Relaxed structures: In3PAsSb

In In3PAsSb, every Sb atom was replaced by N or Bi. Each began in the structure of In3PAsSb, and the atoms and the lattice relaxed within its symmetry.

In3PAsSb (Imm2), relaxed in r2SCAN (our DFT code):
{"group": "Imm2", "cell": {"a": 4.381, "b": 4.381, "c": 18.532}, "sites": [["As", "2b", 0, 0.5, 0.6608], ["In", "2a", 0, 0, 0.2421], ["In", "2a", 0, 0, 0.5799], ["In", "2a", 0, 0, 0.928], ["P", "2b", 0, 0.5, 0.0041], ["Sb", "2b", 0, 0.5, 0.335]]}

In3PAsSb (Imm2), relaxed in r2SCAN+D3(BJ)-ATM+SOC (our DFT code):
{"group": "Imm2", "cell": {"a": 4.362, "b": 4.362, "c": 18.459}, "sites": [["As", "2a", 0, 0, 0.6608], ["In", "2b", 0, 0.5, 0.242], ["In", "2b", 0, 0.5, 0.5798], ["In", "2b", 0, 0.5, 0.9282], ["P", "2a", 0, 0, 0.0041], ["Sb", "2a", 0, 0, 0.335]]}

In3PAsSb (Imm2), relaxed in optB88-vdW (SIESTA):
{"group": "Imm2", "cell": {"a": 4.453, "b": 4.454, "c": 18.831}, "sites": [["As", "2b", 0, 0.5, 0.3389], ["In", "2a", 0, 0, 0.2576], ["In", "2a", 0, 0, 0.5724], ["In", "2a", 0, 0, 0.9201], ["P", "2b", 0, 0.5, 0.9961], ["Sb", "2b", 0, 0.5, 0.6649]]}

In3PAsN (Imm2), relaxed in r2SCAN (our DFT code):
{"group": "Imm2", "cell": {"a": 4.024, "b": 4.027, "c": 16.793}, "sites": [["As", "2b", 0, 0.5, 0.6759], ["In", "2a", 0, 0, 0.2729], ["In", "2a", 0, 0, 0.5794], ["In", "2a", 0, 0, 0.8978], ["N", "2b", 0, 0.5, 0.3355], ["P", "2b", 0, 0.5, 0.9886]]}

In3PAsN (Imm2), relaxed in r2SCAN+D3(BJ)-ATM+SOC (our DFT code):
{"group": "Imm2", "cell": {"a": 4.012, "b": 4.013, "c": 16.721}, "sites": [["As", "2b", 0, 0.5, 0.676], ["In", "2a", 0, 0, 0.273], ["In", "2a", 0, 0, 0.5793], ["In", "2a", 0, 0, 0.8977], ["N", "2b", 0, 0.5, 0.3355], ["P", "2b", 0, 0.5, 0.9885]]}

In3PAsN (Imm2), relaxed in optB88-vdW (SIESTA):
{"group": "Imm2", "cell": {"a": 4.091, "b": 4.093, "c": 17.148}, "sites": [["As", "2a", 0, 0, 0.6754], ["In", "2b", 0, 0.5, 0.2719], ["In", "2b", 0, 0.5, 0.5793], ["In", "2b", 0, 0.5, 0.8987], ["N", "2a", 0, 0, 0.3355], ["P", "2a", 0, 0, 0.989]]}

In3PAsBi (Imm2), relaxed in r2SCAN (our DFT code):
{"group": "Imm2", "cell": {"a": 4.418, "b": 4.419, "c": 18.783}, "sites": [["As", "2b", 0, 0.5, 0.6592], ["Bi", "2b", 0, 0.5, 0.335], ["In", "2a", 0, 0, 0.2388], ["In", "2a", 0, 0, 0.5799], ["In", "2a", 0, 0, 0.9313], ["P", "2b", 0, 0.5, 0.0058]]}

In3PAsBi (Imm2), relaxed in r2SCAN+D3(BJ)-ATM+SOC (our DFT code):
{"group": "Imm2", "cell": {"a": 4.395, "b": 4.396, "c": 18.766}, "sites": [["As", "2a", 0, 0, 0.6591], ["Bi", "2a", 0, 0, 0.335], ["In", "2b", 0, 0.5, 0.2386], ["In", "2b", 0, 0.5, 0.5799], ["In", "2b", 0, 0.5, 0.9316], ["P", "2a", 0, 0, 0.0058]]}

In3PAsBi (Imm2), relaxed in optB88-vdW (SIESTA):
{"group": "Imm2", "cell": {"a": 4.495, "b": 4.495, "c": 19.083}, "sites": [["As", "2a", 0, 0, 0.3406], ["Bi", "2a", 0, 0, 0.6649], ["In", "2b", 0, 0.5, 0.2608], ["In", "2b", 0, 0.5, 0.5692], ["In", "2b", 0, 0.5, 0.9201], ["P", "2a", 0, 0, 0.9944]]}

In3PAsBi (Imm2), held on the lattice of In3PAsSb, relaxed in r2SCAN (our DFT code):
{"group": "Imm2", "cell": {"a": 4.381, "b": 4.381, "c": 18.531}, "sites": [["As", "2b", 0, 0.5, 0.6591], ["Bi", "2b", 0, 0.5, 0.335], ["In", "2a", 0, 0, 0.2387], ["In", "2a", 0, 0, 0.5798], ["In", "2a", 0, 0, 0.9315], ["P", "2b", 0, 0.5, 0.0058]]}

In3PAsBi (Imm2), held on the lattice of In3PAsSb, relaxed in PBEsol (our DFT code):
{"group": "Imm2", "cell": {"a": 4.361, "b": 4.362, "c": 18.442}, "sites": [["As", "2a", 0, 0, 0.6591], ["Bi", "2a", 0, 0, 0.3351], ["In", "2b", 0, 0.5, 0.2386], ["In", "2b", 0, 0.5, 0.5797], ["In", "2b", 0, 0.5, 0.9317], ["P", "2a", 0, 0, 0.0058]]}

In3PAsBi (Imm2), held on the lattice of In3PAsSb, relaxed in r2SCAN+D3(BJ)-ATM+SOC (our DFT code):
{"group": "Imm2", "cell": {"a": 4.362, "b": 4.363, "c": 18.458}, "sites": [["As", "2a", 0, 0, 0.6591], ["Bi", "2a", 0, 0, 0.3351], ["In", "2b", 0, 0.5, 0.2385], ["In", "2b", 0, 0.5, 0.5798], ["In", "2b", 0, 0.5, 0.9317], ["P", "2a", 0, 0, 0.0058]]}

In3PAsBi (Imm2), held on the lattice of In3PAsSb, relaxed in optB88-vdW (SIESTA):
{"group": "Imm2", "cell": {"a": 4.453, "b": 4.454, "c": 18.831}, "sites": [["As", "2a", 0, 0, 0.3407], ["Bi", "2a", 0, 0, 0.6649], ["In", "2b", 0, 0.5, 0.2609], ["In", "2b", 0, 0.5, 0.569], ["In", "2b", 0, 0.5, 0.9201], ["P", "2a", 0, 0, 0.9943]]}
